Orthorhombic Ba2LaRuS3O3 from first principles

Ba2LaRuS3O3 was derived from Ba2NdRuO6 (Fm-3m) by replacing Nd by La, then replacing 50% of the O by S in an ordered pattern.

How was it computed?
The geometry is from r2SCAN (our DFT code, 500 eV cutoff) under symmetry constraints. Single-point runs followed with the hybrid HSE06 (our DFT code).

Computing times, on virtual CPUs of a shared AMD EPYC server
Method | k-points | One run
r2SCAN (our DFT code) | 7×7×7 | 3.1 min on 2 CPUs
r2SCAN (VASP) | 7×7×7 | not given
r2SCAN+D3(BJ)-ATM (our DFT code) | 7×7×7 | 3.3 min on 1 CPU
HSE06 (our DFT code) | 7×7×7 | 3.1 min on 16 CPUs
HISS (our DFT code) | 7×7×7 | 2.6 min on 16 CPUs
PBEsol+DMFT (w2dynamics) | 6×6×6 | not given
One run is the wall time to compute the 10-atom cell from scratch, at fixed geometry with those k-points, plus any analysis of its bands, orbitals and charges, which differs between methods. DMFT's k-points and times are for primitive cells, which can have fewer atoms, and one run covers its bands and all the iterations of its loop.

The cell's proportions changed by 22% as it relaxed. A machine-learned potential finds that this structure, once disturbed, distorts and gains at least 33 meV per atom. The formation energy's elemental references include the S8 molecule. Bulk Ba2LaRuS3O3 was computed with parallel spins. At its relaxed geometry under PBEsol, the lower of two antiparallel starts ends within 15 meV per magnetic atom, so the true order is left open. That test may not hold for r2SCAN, which finds much larger moments.

Where are the atoms?
The crystal is orthorhombic (Fmm2). Its primitive cell in POSCAR format:
Ba2LaRuS3O3
1.0
0 4.219 4.8346
5.1292 0 4.8346
5.1292 4.219 0
S O Ru Ba La
3 3 1 2 1
Direct
0.7195 0.2604 0.2805
0.2604 0.7195 0.7396
0.2722 0.2722 0.7278
0.3024 0.7572 0.2428
0.7572 0.3024 0.6976
0.7328 0.7328 0.2672
0.5257 0.5257 0.4743
0.2274 0.2274 0.2726
0.7274 0.7274 0.7726
0.975 0.975 0.025

What does the calculation predict?
Property | r2SCAN | HSE06
Band gap (eV) | 0.20 | 0.73
Formation energy (eV/atom) | −2.042 | n/a
Spin moment per atom (μB) | 0.30 | 0.30
Volume per atom (Å³) | 20.92 | n/a

The r2SCAN gap is so narrow that the bands may be crossed or inverted. The hybrid HISS in our DFT code disagrees on the band gap, giving 1.13 eV. Dynamical mean-field theory (PBEsol+DMFT in w2dynamics; U = 4.8 eV and J = 0.62 eV on Ru d; a static U of 8 eV on O p and 3 eV on S p; no 4f states) describes the paramagnet at 600 K. Such results depend on U and J, and a gap is typically 0.6 eV off. The paramagnet is an insulator, whose states are 20% Ru d just below the gap and 69% just above. It has a gap of about 0.5 eV and unscreened d moments of up to 2.3 μB.

What is known of its stability?
At 0 K, the machine-learned potential SevenNet-l3i5 finds it unstable, with imaginary vibration at the zone centre (down to 100i cm⁻¹).